Relaxed structures: TiO2

Films of TiO2 with (110) faces were cut to different thicknesses. Each has the bulk's composition, and bare surfaces. The in-plane lattice was held at the bulk's, and all atoms relaxed.

The (110) surface of TiO2 (P42/mnm), 6.4 Å film, relaxed in LDA (VASP):
12
Lattice="2.923 0 0 0 6.4411 0 0 0 18.7471" pbc="T T F"
O 1.461 0 6.407
Ti 0 0 7.461
O 0 1.991 7.661
O 0 4.45 7.661
Ti 1.461 3.221 8.031
O 1.461 0 8.952
O 1.461 3.221 9.795
Ti 1.461 0 10.716
O 0 1.23 11.086
O 0 5.212 11.086
Ti 0 3.221 11.286
O 1.461 3.221 12.34

The (110) surface of TiO2 (P42/mnm), 9.7 Å film, relaxed in LDA (VASP):
18
Lattice="2.923 0 0 0 6.4411 0 0 0 21.9676" pbc="T T F"
O 1.461 0 6.553
Ti 0 0 7.632
O 0 2.019 7.594
O 0 4.422 7.594
Ti 1.461 3.221 7.883
O 1.461 0 9.069
O 1.461 3.221 9.709
Ti 1.461 0 10.984
O 0 1.317 10.984
Ti 0 3.221 10.984
O 0 5.124 10.984
O 1.461 3.221 12.259
O 1.461 0 12.899
Ti 1.461 3.221 14.084
Ti 0 0 14.336
O 0 2.019 14.374
O 0 4.422 14.374
O 1.461 0 15.414

The (110) surface of TiO2 (P42/mnm), 12.9 Å film, relaxed in LDA (VASP):
24
Lattice="2.923 0 0 0 6.4411 0 0 0 25.1882" pbc="T T F"
O 1.461 0 6.399
Ti 0 0 7.462
O 0 2.003 7.595
O 0 4.438 7.595
Ti 1.461 3.221 7.94
O 1.461 0 8.931
O 1.461 3.221 9.725
Ti 1.461 0 10.738
O 0 1.273 10.941
O 0 5.168 10.941
Ti 0 3.221 11.13
O 1.461 3.221 12.273
O 1.461 0 12.915
Ti 0 0 14.059
O 0 1.948 14.247
O 0 4.493 14.247
Ti 1.461 3.221 14.45
O 1.461 0 15.463
O 1.461 3.221 16.257
Ti 1.461 0 17.248
O 0 1.218 17.593
O 0 5.223 17.593
Ti 0 3.221 17.727
O 1.461 3.221 18.789
